Relaxed structures: Sn2Ge4SeTe5

One point defect at a time was put into Sn2Ge4SeTe5: Sn-on-Ge antisite (next to 1 Se and 5 Te); Te vacancy (site 3 of 5); Te interstitial. The perfect cell has 24 atoms. Its lattice was held, and the atoms relaxed.

A neutral Sn-on-Ge antisite (next to 1 Se and 5 Te) in Sn2Ge4SeTe5 (Pm), 24-atom cell, relaxed in r2SCAN:
24
Lattice="-4.5314 -4.2379 -0.3502 -4.5314 4.2379 -0.3502 4.398 0 -18.1411" pbc="T T T"
Sn -2.213 -2.121 -15.766
Sn -2.213 2.121 -15.766
Te -4.424 0 -15.694
Te 0.104 0 -15.32
Sn -4.731 0 -12.724
Sn -0.223 0 -12.365
Te -2.455 -2.131 -12.319
Te -2.455 2.131 -12.319
Ge -2.71 -2.119 -9.541
Se -4.292 0 -9.472
Ge -2.71 2.119 -9.541
Se 0.169 0 -9.034
Sn -4.467 0 -6.712
Ge -0.124 0 -6.474
Te -2.04 -2.081 -6.297
Te -2.04 2.081 -6.297
Ge -2.316 -2.109 -3.509
Ge -2.316 2.109 -3.509
Te -4.186 0 -3.35
Te 0.332 0 -3.079
Te -6.371 -2.122 -0.585
Ge -4.493 0 -0.61
Te -6.371 2.122 -0.585
Ge 0.044 0 -0.323

A neutral Sn-on-Ge antisite (next to 1 Se and 5 Te) in Sn2Ge4SeTe5 (Pm), 24-atom cell, relaxed in PBEsol:
24
Lattice="-4.38 -4.2091 -0.2096 -4.38 4.2091 -0.2096 4.7873 0 -17.7927" pbc="T T T"
Te -3.842 0 -15.261
Sn -1.706 -2.104 -15.236
Sn -1.706 2.104 -15.236
Te 0.536 0 -14.991
Sn -4.06 0 -12.234
Te -1.847 -2.118 -11.957
Sn 0.286 0 -11.98
Te -1.847 2.118 -11.957
Se -3.904 0 -9.195
Ge -2.274 -2.098 -9.144
Ge -2.274 2.098 -9.144
Se 0.44 0 -8.868
Sn -4.13 0 -6.398
Ge 0.117 0 -6.262
Te -1.832 -2.08 -6.1
Te -1.832 2.08 -6.1
Ge -2.171 -2.104 -3.271
Ge -2.171 2.104 -3.271
Te -4.074 0 -3.177
Te 0.299 0 -3.058
Te -6.301 -2.107 -0.442
Ge -4.398 0 -0.39
Te -6.301 2.107 -0.442
Ge -0.01 0 -0.25

A neutral Te vacancy (site 3 of 5) in Sn2Ge4SeTe5 (Pm), 24-atom cell, relaxed in r2SCAN:
23
Lattice="-4.5314 -4.2379 -0.3502 -4.5314 4.2379 -0.3502 4.398 0 -18.1411" pbc="T T T"
Sn -2.487 -2.119 -15.784
Te -4.554 0.018 -15.774
Sn -2.347 2.119 -15.556
Te -0.023 -0.018 -15.424
Sn -4.832 -0.026 -12.77
Te -2.506 -2.119 -12.499
Sn -0.3 0.026 -12.42
Te -2.464 2.119 -12.365
Ge -2.509 -2.119 -9.69
Se -4.242 -0.257 -9.402
Se 0.289 0.257 -9.052
Ge -1.404 2.119 -8.601
Ge -4.598 -0.677 -6.904
Ge -0.067 0.677 -6.554
Te -2.33 -2.119 -6.396
Ge -2.359 -2.119 -3.498
Te -4.145 0.072 -3.428
Ge -2.297 2.119 -3.259
Te 0.387 -0.072 -3.078
Te -6.5 -2.119 -0.765
Ge -4.612 0.046 -0.68
Te -6.477 2.119 -0.633
Ge -0.081 -0.046 -0.33

A neutral Te vacancy (site 3 of 5) in Sn2Ge4SeTe5 (Pm), 24-atom cell, relaxed in PBEsol:
23
Lattice="-4.38 -4.2091 -0.2096 -4.38 4.2091 -0.2096 4.7873 0 -17.7927" pbc="T T T"
Te -3.928 0.017 -15.292
Sn -1.841 -2.105 -15.229
Te 0.452 -0.017 -15.082
Sn -1.749 2.105 -15.073
Sn -4.065 -0.015 -12.234
Te -1.872 -2.105 -12.015
Sn 0.315 0.015 -12.024
Te -1.861 2.105 -11.922
Ge -2.193 -2.105 -9.172
Se -3.954 -0.2 -9.101
Se 0.426 0.2 -8.892
Ge -1.275 2.105 -8.586
Ge -4.415 -0.67 -6.572
Ge -0.035 0.67 -6.362
Te -2.108 -2.105 -6.123
Te -4.053 0.064 -3.304
Ge -2.21 -2.105 -3.234
Ge -2.152 2.105 -3.178
Te 0.327 -0.064 -3.094
Te -6.32 -2.105 -0.544
Ge -4.383 0.055 -0.502
Te -6.315 2.105 -0.434
Ge -0.003 -0.055 -0.292
